Relaxed structures: N

In pure N, every N atom was replaced by P or As. Each began in the structure of N, and the atoms and the lattice relaxed within its symmetry.

N (Pa-3), relaxed in rVV10 (our DFT code):
{"group": "Pa-3", "cell": {"a": 5.452}, "sites": [["N", "8c", 0.0584, 0.0584, 0.0584]]}

N (Pa-3), relaxed in optB88-vdW (VASP):
{"group": "Pa-3", "cell": {"a": 5.398}, "sites": [["N", "8c", 0.0593, 0.0593, 0.0593]]}

N (Pa-3), relaxed in SCAN+rVV10 (VASP):
{"group": "Pa-3", "cell": {"a": 5.334}, "sites": [["N", "8c", 0.0598, 0.0598, 0.0598]]}

N (Pa-3), relaxed in HSE06+D3(BJ) (our DFT code):
{"group": "Pa-3", "cell": {"a": 5.682}, "sites": [["N", "8c", 0.0553, 0.0553, 0.0553]]}

P (Pm-3m), unstable to distortion according to a learned potential, relaxed in rVV10 (our DFT code):
{"group": "Pm-3m", "cell": {"a": 2.485}, "sites": [["P", "1b", 0.5, 0.5, 0.5]]}

P (Pm-3m), unstable to distortion according to a learned potential, relaxed in optB88-vdW (VASP):
{"group": "Pm-3m", "cell": {"a": 2.474}, "sites": [["P", "1b", 0.5, 0.5, 0.5]]}

P (Pm-3m), unstable to distortion according to a learned potential, relaxed in SCAN+rVV10 (VASP):
{"group": "Pm-3m", "cell": {"a": 2.422}, "sites": [["P", "1b", 0.5, 0.5, 0.5]]}

P (Pm-3m), unstable to distortion according to a learned potential, relaxed in HSE06+D3(BJ) (our DFT code):
{"group": "Pm-3m", "cell": {"a": 2.382}, "sites": [["P", "1b", 0.5, 0.5, 0.5]]}

As (Pm-3m), unstable to distortion according to a learned potential, relaxed in rVV10 (our DFT code):
{"group": "Pm-3m", "cell": {"a": 2.771}, "sites": [["As", "1b", 0.5, 0.5, 0.5]]}

As (Pm-3m), unstable to distortion according to a learned potential, relaxed in optB88-vdW (VASP):
{"group": "Pm-3m", "cell": {"a": 2.746}, "sites": [["As", "1b", 0.5, 0.5, 0.5]]}

As (Pm-3m), unstable to distortion according to a learned potential, relaxed in SCAN+rVV10 (VASP):
{"group": "Pm-3m", "cell": {"a": 2.686}, "sites": [["As", "1b", 0.5, 0.5, 0.5]]}

As (Pm-3m), unstable to distortion according to a learned potential, relaxed in HSE06+D3(BJ) (our DFT code):
{"group": "Pm-3m", "cell": {"a": 2.646}, "sites": [["As", "1b", 0.5, 0.5, 0.5]]}
